Relaxed structures: CuP2

Films of CuP2 with (110) faces were cut to different thicknesses. Each has the bulk's composition, and bare surfaces. The in-plane lattice was held at the bulk's, and all atoms relaxed.

The (110) surface of CuP2 (P21/c), 3.5 Å film, relaxed in r2SCAN:
12
Lattice="7.5065 0.0182 0 -2.2262 7.1613 0 0 0 16.3705" pbc="T T F"
P -0.933 3.891 6.559
Cu -0.859 6.075 7.239
P 4.712 3.255 7.667
P 1.549 5.386 7.792
Cu 2.538 2.094 7.927
P 0.646 3.459 8.196
P 4.642 6.928 8.174
Cu 4.977 1.132 8.443
P 3.739 5.001 8.578
P 0.576 7.132 8.703
Cu 6.147 4.312 9.131
P -1.286 6.478 9.812

The (110) surface of CuP2 (P21/c), 3.5 Å film, relaxed in PBEsol:
12
Lattice="7.4319 -0.0001 0 -2.2215 7.1161 0 0 0 16.3705" pbc="T T F"
P -0.901 3.88 6.547
Cu -0.842 6.045 7.259
P 4.651 3.204 7.626
P 1.512 5.349 7.805
Cu 2.514 2.081 7.94
P 4.589 6.886 8.149
P 0.621 3.415 8.222
Cu 4.918 1.104 8.431
P 3.699 4.952 8.565
P 0.56 7.097 8.745
Cu 6.052 4.256 9.111
P -1.32 6.422 9.824

The (110) surface of CuP2 (P21/c), 7.1 Å film, relaxed in r2SCAN:
24
Lattice="7.5065 0.0182 0 -2.2262 7.1613 0 0 0 19.909" pbc="T T F"
P -1.166 4.017 6.869
Cu -1.294 6.255 7.18
P 1.845 5.236 7.321
Cu 2.534 2.07 7.938
P 0.734 3.456 8.012
P 0.674 6.946 8.113
P 4.367 7.097 8.211
P 4.765 3.417 8.295
P 3.481 5.174 8.837
Cu 4.662 1.183 8.852
Cu -0.955 3.93 9.748
P -0.27 6.076 9.901
P 0.286 0.34 10.008
Cu 0.971 2.486 10.161
P 4.041 1.26 11.072
Cu 2.861 5.251 11.057
P 2.757 3.017 11.614
P 0.929 6.498 11.698
P 4.622 6.649 11.796
P -0.719 2.96 11.897
Cu 4.988 4.364 11.971
P 5.677 1.198 12.588
Cu 1.309 0.161 12.729
P 1.182 2.399 13.04

The (110) surface of CuP2 (P21/c), 7.1 Å film, relaxed in PBEsol:
24
Lattice="7.4319 -0.0001 0 -2.2215 7.1161 0 0 0 19.909" pbc="T T F"
P -1.174 3.994 6.866
Cu -1.293 6.213 7.204
P 1.802 5.216 7.314
Cu 2.545 2.104 8.014
P 0.707 3.44 8.037
P 0.65 6.927 8.135
P 4.313 7.062 8.206
P 4.671 3.384 8.293
Cu 4.655 1.159 8.871
P 3.414 5.152 8.851
Cu -0.984 3.875 9.732
P -0.296 6.01 9.894
P 0.296 0.36 10.015
Cu 0.984 2.495 10.177
Cu 2.777 5.211 11.038
P 4.018 1.218 11.058
P 2.761 2.987 11.616
P 0.897 6.425 11.703
P 4.56 6.559 11.774
P -0.707 2.93 11.872
Cu 4.887 4.266 11.895
P 5.63 1.154 12.595
Cu 1.293 0.158 12.705
P 1.174 2.376 13.043

The (110) surface of CuP2 (P21/c), 10.6 Å film, relaxed in r2SCAN:
36
Lattice="7.5065 0.0182 0 -2.2262 7.1613 0 0 0 23.4475" pbc="T T F"
P -1.169 4.004 6.85
Cu -1.311 6.24 7.191
P 1.86 5.237 7.307
Cu 2.564 2.07 7.901
P 0.767 3.44 7.997
P 0.662 6.943 8.073
P 4.739 3.405 8.241
P 4.369 7.096 8.25
Cu 4.678 1.165 8.79
P 3.474 5.163 8.843
Cu -0.94 3.983 9.584
P -0.287 6.107 9.878
P 0.303 0.407 10.043
Cu 0.957 2.574 10.23
P 4.07 1.208 10.981
Cu 2.843 5.231 11.025
P 2.805 2.931 11.58
P 0.98 6.464 11.646
P -0.957 3.16 11.802
P 4.725 6.711 11.867
Cu 4.687 4.411 12.423
P 5.686 1.273 12.467
Cu -0.933 7.05 13.217
P 1.947 2.056 13.405
P 0.31 3.517 13.569
Cu 0.963 5.641 13.863
P 4.056 4.479 14.604
Cu 5.078 1.316 14.657
P 3.161 2.546 15.197
P 2.791 6.237 15.207
P -0.638 2.681 15.375
Cu 7.193 0.411 15.547
P -0.744 6.184 15.451
P 5.67 4.405 16.141
Cu 1.334 3.384 16.256
P 1.193 5.62 16.598

The (110) surface of CuP2 (P21/c), 10.6 Å film, relaxed in PBEsol:
36
Lattice="7.4319 -0.0001 0 -2.2215 7.1161 0 0 0 23.4475" pbc="T T F"
P -1.181 3.992 6.897
Cu -1.312 6.21 7.245
P 1.832 5.2 7.323
Cu 2.541 2.054 7.959
P 0.753 3.402 8.028
P 0.65 6.899 8.118
P 4.618 3.357 8.242
P 4.306 7.048 8.265
Cu 4.649 1.139 8.819
P 3.401 5.13 8.897
Cu -0.981 3.941 9.542
P -0.314 6.041 9.897
P 0.306 0.424 10.06
Cu 0.942 2.585 10.248
P 4.023 1.187 10.977
Cu 2.783 5.221 11.067
P 2.783 2.927 11.584
P 0.926 6.418 11.689
P -0.926 3.138 11.758
P 4.649 6.629 11.864
Cu 4.649 4.334 12.381
P 5.63 1.252 12.471
Cu -0.942 6.971 13.199
P 1.916 2.016 13.387
P 0.314 3.514 13.55
Cu 0.981 5.614 13.906
Cu 5.004 1.3 14.628
P 4.031 4.425 14.551
P 3.126 2.507 15.183
P 2.814 6.198 15.206
P -0.65 2.656 15.33
P -0.753 6.154 15.419
Cu 7.113 0.385 15.488
P 5.6 4.356 16.125
Cu 1.311 3.346 16.203
P 1.181 5.564 16.551
